Relaxed structures: Sr2HfRuO6

In Sr2HfRuO6, one Sr atom in 8 was replaced by Ag or La. All runs used one cell of 40 atoms, in which the atoms and the lattice relaxed.

Ag substituting for Sr in Sr2HfRuO6 (C2/m), 1 in 8, spin-polarized, relaxed in PBE:
40
Lattice="5.6944 5.7216 -0.0021 5.6944 -5.7216 0.0021 -5.6944 -0.0235 -8.0268" pbc="T T T"
Ru 0 -2.873 -8.01
Ru 0 2.816 -8.015
O -1.403 1.418 -7.784
O 1.403 1.418 -7.784
O 1.413 -4.244 -7.742
O 4.281 1.477 -7.744
O 0 -2.52 -6.05
Sr 2.847 -2.888 -6.026
O -2.88 -0.335 -5.992
O 2.88 -0.335 -5.992
Sr 0 0.019 -6.011
Sr 5.694 -0.003 -6.016
Sr 2.848 2.833 -6.028
O 0 3.135 -6.049
O 1.428 -4.322 -4.259
O -1.498 1.403 -4.293
O 1.498 1.403 -4.293
O 4.266 1.4 -4.261
Hf 0 -2.821 -3.98
Ru 2.877 -0.009 -4.027
Ru 8.512 -0.009 -4.027
Hf 0 2.788 -3.983
O 1.499 -1.416 -3.814
O 4.264 -1.425 -3.773
O 7.125 -1.425 -3.773
O 4.196 4.305 -3.816
O 2.929 0.321 -2.068
O 8.46 0.321 -2.068
Sr 2.841 -2.839 -2
Ag 0 -0.014 -2.007
Sr 5.694 -0.038 -2.01
O 5.694 2.503 -1.953
Sr 2.853 2.883 -2.002
O 5.694 -3.209 -1.936
O 1.407 -1.503 -0.201
O 4.288 -1.457 -0.239
O 7.101 -1.457 -0.239
O 4.287 4.218 -0.203
Hf 2.8 0.004 -0.034
Hf 8.589 0.004 -0.034

La substituting for Sr in Sr2HfRuO6 (C2/m), 1 in 8, spin-polarized, relaxed in PBE:
40
Lattice="5.7009 5.7514 0.0039 5.7009 -5.7514 -0.0039 -5.7009 -0.032 -8.0407" pbc="T T T"
Ru 0 -2.921 -8.041
Hf -2.834 -0.03 -8.028
Hf 2.834 -0.03 -8.028
O 1.394 -4.337 -7.78
O -1.408 1.433 -7.788
O 1.408 1.433 -7.788
O 4.307 1.415 -7.776
O 0 -2.538 -6.062
O 0 3.214 -6.076
Sr 2.85 -2.945 -6.049
O -2.854 -0.391 -5.992
O 2.854 -0.391 -5.992
Sr 0 0.009 -6.023
Sr 5.701 0.009 -6.011
Sr 2.851 2.806 -6.045
O 1.455 -4.345 -4.277
O -1.43 1.39 -4.283
O 1.43 1.39 -4.283
O 4.246 1.407 -4.273
Ru 2.86 -5.762 -4.017
Hf 5.701 -2.875 -4.04
Ru 2.841 -0.011 -4.013
Hf 5.701 2.84 -4.03
O 1.4 -1.392 -3.699
O 4.252 -1.432 -3.738
O 7.15 -1.432 -3.738
O 4.301 4.359 -3.695
O 5.701 -3.34 -1.987
Sr 2.851 -2.854 -2.002
La 0 -0.056 -2.021
Sr 5.701 -0.029 -2.019
O 2.789 0.357 -2.039
O 8.613 0.357 -2.039
O 5.701 2.52 -1.978
Sr 2.85 2.897 -1.998
O 4.289 -1.475 -0.276
O 7.112 -1.475 -0.276
O 1.371 -1.415 -0.326
O 4.33 4.336 -0.322
Ru 5.701 2.881 -0.012
